Crystal record: BaCdSn (P63/mmc)

This crystal was derived from BaZnSn (P63/mmc) by replacing Zn by Cd.

Method
Our DFT code relaxed the cell in r2SCAN, with our DFT code's soft PAW datasets, plane waves to 500 eV, Gaussian smearing of 0.1 eV. That geometry also served for all-electron PBEsol+SOC (FLEUR). A copy was also relaxed with the hybrid HSE06 (our DFT code) and PBEsol (our DFT code).

Computing times, on virtual CPUs of a shared AMD EPYC server
Method | k-points | One run
r2SCAN (our DFT code) | 9×9×4 | 49 s on 1 CPU
r2SCAN (VASP) | 9×9×4 | not given
PBEsol (our DFT code) | 9×9×4 | 32 s on 1 CPU
PBEsol+SOC (FLEUR) | 9×9×4 | not given
mBEEF (VASP) | 9×9×4 | not given
r2SCAN+SOC (our DFT code) | 9×9×4 | 48 s on 2 CPUs
HSE06 (our DFT code) | 7×7×3 | 32 s on 4 CPUs
One run is the wall time to compute the 6-atom cell from scratch, at fixed geometry with those k-points, plus any analysis of its bands, orbitals and charges, which differs between methods.

HSE06 tends to make a metal's bands too wide and its moments too large, so a GGA is often nearer to measurement. The density of states is a broadened average over interpolated bands, and can be 20% or more from the value at the Fermi level itself.

Structure
The crystal is hexagonal (P63/mmc). Its primitive cell in fractional coordinates:
a, b, c = 4.95, 4.95, 9.739 Å; α, β, γ = 90°, 90°, 120°
Cd 0.3333 0.6667 0.25
Cd 0.6667 0.3333 0.75
Sn 0.3333 0.6667 0.75
Sn 0.6667 0.3333 0.25
Ba 0 0 0
Ba 0 0 0.5

Properties
Property | r2SCAN | HSE06 | PBEsol | PBEsol+SOC
Formation energy (eV/atom) | −0.667 | −0.626 | −0.580 | n/a
Volume per atom (Å³) | 34.44 | 34.50 | 32.67 | n/a
Bulk modulus (GPa) | n/a | 34 | 34 | n/a
Density of states at E_F (states/eV per atom) | 0.16 | 0.10 | 0.17 | 0.23
Shear modulus (GPa) | n/a | 26 | 23 | n/a
Debye temperature from elasticity (K) | n/a | 211 | 199 | n/a
Highest phonon at Γ (cm⁻¹) | 152 | 152 | 154 | n/a

It has no band gap in r2SCAN. It has none in HSE06 either.

Experiment
A sample of this composition has been made, with a cell that fits Imma (quoted by Merlo et al., 1991).

Stability
At 0 K, r2SCAN finds no imaginary vibration at the zone centre, though PBEsol finds it unstable, with imaginary vibration at the zone centre (down to 26i cm⁻¹).